Rb2ZnBr2I2 (Ama2)

This crystal was built from Rb2CdBr2I2 (Ama2) by replacing Cd by Zn.

How was it computed?
We optimised the atoms and lattice with plane-wave PBEsol in VASP, keeping the symmetry. We then ran the hybrid HSE06@PBE (GPAW) on the result. For comparison we relaxed it with the machine-learned potential PET-OMAD-S.

Computing times, on virtual CPUs of a shared server
Method | k-points | One run
PBEsol (VASP) | 2×4×4 | not given
HSE06@PBE (GPAW) | 1×2×2 | 71 s on 4 CPUs
PET-OMAD-S | n/a | under 1 s on 1 CPU
One run is the wall time to compute the 14-atom cell from scratch, at fixed geometry with those k-points, plus any analysis of its bands, orbitals and charges, which differs between methods.

Spin-orbit coupling is left out of the properties listed below, though the crystal holds I. The formation energy's elemental references include the Br2 molecule and the I2 molecule.

Where are the atoms?
data_Rb2ZnBr2I2
_symmetry_space_group_name_H-M 'Ama2'
_symmetry_Int_Tables_number 40
_cell_length_a 11.406
_cell_length_b 11.549
_cell_length_c 8.244
_cell_angle_alpha 90
_cell_angle_beta 90
_cell_angle_gamma 90
loop_
_atom_site_label
_atom_site_fract_x
_atom_site_fract_y
_atom_site_fract_z
Br1 0.25 0.0904 0.4528
Br2 0.25 0.4194 0.3498
Rb1 0 0 0.6249
Rb2 0.25 0.1753 0.0704
Zn1 0.75 0.2183 0.0719
I1 0.5628 0.1963 0.2496

What is known of its stability?
At 0 K, local-orbital RPBE in the program SIESTA finds no imaginary vibration at the zone centre.

What does the calculation predict?
Band gap (eV): PBEsol gives 3.56, HSE06@PBE gives 4.71
Formation energy (eV/atom): PBEsol gives −1.421, PET-OMAD-S gives −1.393
Volume per atom (Å³): PBEsol gives 38.79, PET-OMAD-S gives 38.70
Bulk modulus (GPa): PET-OMAD-S gives 10
Harmonic-mean electron mass (m_e): PBEsol gives 0.343

In PBEsol the gap is direct; the valence edge is mainly I p and Br p. Local-orbital RPBE in the program SIESTA disagrees on the volume per atom, giving 46.72 Å³.